Relaxed structures: Ga2Al4N3As3

In Ga2Al4N3As3, every Al atom was replaced by In or Sb. Each began in the structure of Ga2Al4N3As3, and the atoms and the lattice relaxed within its symmetry.

Ga2Al4N3As3 (Pmm2), relaxed in optB88-vdW (VASP):
{"group": "Pmm2", "cell": {"a": 3.608, "b": 3.645, "c": 14.672}, "sites": [["Al", "1a", 0, 0, 0.0335], ["Al", "1a", 0, 0, 0.3771], ["Al", "1a", 0, 0, 0.6105], ["Al", "1d", 0.5, 0.5, 0.4939], ["As", "1b", 0, 0.5, 0.2716], ["As", "1b", 0, 0.5, 0.928], ["As", "1c", 0.5, 0, 0.7172], ["Ga", "1d", 0.5, 0.5, 0.1653], ["Ga", "1d", 0.5, 0.5, 0.8223], ["N", "1b", 0, 0.5, 0.5478], ["N", "1c", 0.5, 0, 0.0932], ["N", "1c", 0.5, 0, 0.4395]]}

Ga2Al4N3As3 (Pmm2), relaxed in HSE06 (our DFT code):
{"group": "Pmm2", "cell": {"a": 3.599, "b": 3.618, "c": 14.427}, "sites": [["Al", "1a", 0, 0, 0.0343], ["Al", "1a", 0, 0, 0.3787], ["Al", "1a", 0, 0, 0.609], ["Al", "1d", 0.5, 0.5, 0.4938], ["As", "1b", 0, 0.5, 0.2718], ["As", "1b", 0, 0.5, 0.9276], ["As", "1c", 0.5, 0, 0.7162], ["Ga", "1d", 0.5, 0.5, 0.1653], ["Ga", "1d", 0.5, 0.5, 0.8222], ["N", "1b", 0, 0.5, 0.5463], ["N", "1c", 0.5, 0, 0.0945], ["N", "1c", 0.5, 0, 0.4403]]}

Ga2Al4N3As3 (Pmm2), relaxed in LDA (CP2K):
{"group": "Pmm2", "cell": {"a": 3.566, "b": 3.59, "c": 14.354}, "sites": [["Al", "1a", 0, 0, 0.0343], ["Al", "1a", 0, 0, 0.3777], ["Al", "1a", 0, 0, 0.6097], ["Al", "1d", 0.5, 0.5, 0.4937], ["As", "1b", 0, 0.5, 0.2716], ["As", "1b", 0, 0.5, 0.9276], ["As", "1c", 0.5, 0, 0.7168], ["Ga", "1d", 0.5, 0.5, 0.1653], ["Ga", "1d", 0.5, 0.5, 0.8223], ["N", "1b", 0, 0.5, 0.547], ["N", "1c", 0.5, 0, 0.094], ["N", "1c", 0.5, 0, 0.44]]}

Ga2Sb4N3As3 (Pmm2), held on the lattice of Ga2Al4N3As3, relaxed in r2SCAN (our DFT code):
{"group": "Pmm2", "cell": {"a": 3.591, "b": 3.614, "c": 14.504}, "sites": [["As", "1b", 0, 0.5, 0.2376], ["As", "1b", 0, 0.5, 0.9271], ["As", "1c", 0.5, 0, 0.7504], ["Ga", "1d", 0.5, 0.5, 0.1452], ["Ga", "1d", 0.5, 0.5, 0.8378], ["N", "1b", 0, 0.5, 0.558], ["N", "1c", 0.5, 0, 0.1], ["N", "1c", 0.5, 0, 0.4251], ["Sb", "1a", 0, 0, 0.042], ["Sb", "1a", 0, 0, 0.3569], ["Sb", "1a", 0, 0, 0.6272], ["Sb", "1d", 0.5, 0.5, 0.4926]]}

Ga2Sb4N3As3 (Pmm2), held on the lattice of Ga2Al4N3As3, relaxed in PBEsol (our DFT code):
{"group": "Pmm2", "cell": {"a": 3.602, "b": 3.623, "c": 14.38}, "sites": [["As", "1b", 0, 0.5, 0.2375], ["As", "1b", 0, 0.5, 0.9273], ["As", "1c", 0.5, 0, 0.7494], ["Ga", "1d", 0.5, 0.5, 0.1444], ["Ga", "1d", 0.5, 0.5, 0.8377], ["N", "1b", 0, 0.5, 0.5578], ["N", "1c", 0.5, 0, 0.1023], ["N", "1c", 0.5, 0, 0.425], ["Sb", "1a", 0, 0, 0.043], ["Sb", "1a", 0, 0, 0.3565], ["Sb", "1a", 0, 0, 0.6268], ["Sb", "1d", 0.5, 0.5, 0.4922]]}

Ga2Sb4N3As3 (Pmm2), held on the lattice of Ga2Al4N3As3, relaxed in HSE06 (our DFT code):
{"group": "Pmm2", "cell": {"a": 3.598, "b": 3.618, "c": 14.427}, "sites": [["As", "1b", 0, 0.5, 0.238], ["As", "1b", 0, 0.5, 0.9287], ["As", "1c", 0.5, 0, 0.7498], ["Ga", "1d", 0.5, 0.5, 0.1448], ["Ga", "1d", 0.5, 0.5, 0.8384], ["N", "1b", 0, 0.5, 0.5567], ["N", "1c", 0.5, 0, 0.0992], ["N", "1c", 0.5, 0, 0.4254], ["Sb", "1a", 0, 0, 0.0432], ["Sb", "1a", 0, 0, 0.3578], ["Sb", "1a", 0, 0, 0.6258], ["Sb", "1d", 0.5, 0.5, 0.4924]]}
